Relaxed structures: TiSi2

In TiSi2, every Si atom was replaced by Ge or Sn. Each began in the structure of TiSi2, and the atoms and the lattice relaxed within its symmetry.

TiSi2 (Fddd), relaxed in optPBE-vdW (VASP):
{"group": "Fddd", "origin": 2, "cell": {"a": 4.838, "b": 8.335, "c": 8.591}, "sites": [["Si", "16f", 0.125, 0.2882, 0.125], ["Ti", "8b", 0.125, 0.125, 0.625]]}

TiGe2 (Fddd), relaxed in optPBE-vdW (VASP):
{"group": "Fddd", "origin": 2, "cell": {"a": 5.109, "b": 8.72, "c": 8.83}, "sites": [["Ge", "16f", 0.125, 0.2952, 0.125], ["Ti", "8b", 0.125, 0.125, 0.625]]}

TiGe2 (Fddd), relaxed in AM05 (SIESTA):
{"group": "Fddd", "origin": 2, "cell": {"a": 5.007, "b": 8.531, "c": 8.758}, "sites": [["Ge", "16f", 0.125, 0.2937, 0.125], ["Ti", "8b", 0.125, 0.125, 0.625]]}

TiSn2 (Fddd), relaxed in r2SCAN (our DFT code):
{"group": "Fddd", "origin": 2, "cell": {"a": 5.567, "b": 9.379, "c": 9.609}, "sites": [["Sn", "16f", 0.125, 0.3005, 0.125], ["Ti", "8b", 0.125, 0.125, 0.625]]}

TiSn2 (Fddd), relaxed in PBEsol (our DFT code):
{"group": "Fddd", "origin": 2, "cell": {"a": 5.517, "b": 9.273, "c": 9.569}, "sites": [["Sn", "16f", 0.125, 0.3004, 0.125], ["Ti", "8b", 0.125, 0.125, 0.625]]}

TiSn2 (Fddd), relaxed in optPBE-vdW (VASP):
{"group": "Fddd", "origin": 2, "cell": {"a": 5.665, "b": 9.478, "c": 9.685}, "sites": [["Sn", "16f", 0.125, 0.3024, 0.125], ["Ti", "8b", 0.125, 0.125, 0.625]]}

TiSn2 (Fddd), relaxed in r2SCAN+SOC (our DFT code):
{"group": "Fddd", "origin": 2, "cell": {"a": 5.566, "b": 9.378, "c": 9.604}, "sites": [["Sn", "16f", 0.125, 0.3005, 0.125], ["Ti", "8b", 0.125, 0.125, 0.625]]}

TiSn2 (Fddd), relaxed in HSE06 (our DFT code):
{"group": "Fddd", "origin": 2, "cell": {"a": 5.561, "b": 9.351, "c": 9.529}, "sites": [["Sn", "16f", 0.125, 0.3012, 0.125], ["Ti", "8b", 0.125, 0.125, 0.625]]}

TiSn2 (Fddd), relaxed in AM05 (SIESTA):
{"group": "Fddd", "origin": 2, "cell": {"a": 5.53, "b": 9.288, "c": 9.626}, "sites": [["Sn", "16f", 0.125, 0.3002, 0.125], ["Ti", "8b", 0.125, 0.125, 0.625]]}

TiGe2 (Fddd), held on the lattice of TiSi2, relaxed in r2SCAN (our DFT code):
{"group": "Fddd", "origin": 2, "cell": {"a": 4.777, "b": 8.225, "c": 8.529}, "sites": [["Ge", "16f", 0.125, 0.2917, 0.125], ["Ti", "8b", 0.125, 0.125, 0.625]]}

TiGe2 (Fddd), held on the lattice of TiSi2, relaxed in PBEsol (our DFT code):
{"group": "Fddd", "origin": 2, "cell": {"a": 4.758, "b": 8.177, "c": 8.505}, "sites": [["Ge", "16f", 0.125, 0.2924, 0.125], ["Ti", "8b", 0.125, 0.125, 0.625]]}

TiGe2 (Fddd), held on the lattice of TiSi2, relaxed in optPBE-vdW (VASP):
{"group": "Fddd", "origin": 2, "cell": {"a": 4.838, "b": 8.335, "c": 8.591}, "sites": [["Ge", "16f", 0.125, 0.2929, 0.125], ["Ti", "8b", 0.125, 0.125, 0.625]]}

TiGe2 (Fddd), held on the lattice of TiSi2, relaxed in r2SCAN+SOC (our DFT code):
{"group": "Fddd", "origin": 2, "cell": {"a": 4.777, "b": 8.226, "c": 8.526}, "sites": [["Ge", "16f", 0.125, 0.2917, 0.125], ["Ti", "8b", 0.125, 0.125, 0.625]]}

TiGe2 (Fddd), held on the lattice of TiSi2, relaxed in HSE06 (our DFT code):
{"group": "Fddd", "origin": 2, "cell": {"a": 4.775, "b": 8.216, "c": 8.479}, "sites": [["Ge", "16f", 0.125, 0.2928, 0.125], ["Ti", "8b", 0.125, 0.125, 0.625]]}

TiGe2 (Fddd), held on the lattice of TiSi2, relaxed in AM05 (SIESTA):
{"group": "Fddd", "origin": 2, "cell": {"a": 4.752, "b": 8.145, "c": 8.518}, "sites": [["Ge", "16f", 0.125, 0.2922, 0.125], ["Ti", "8b", 0.125, 0.125, 0.625]]}
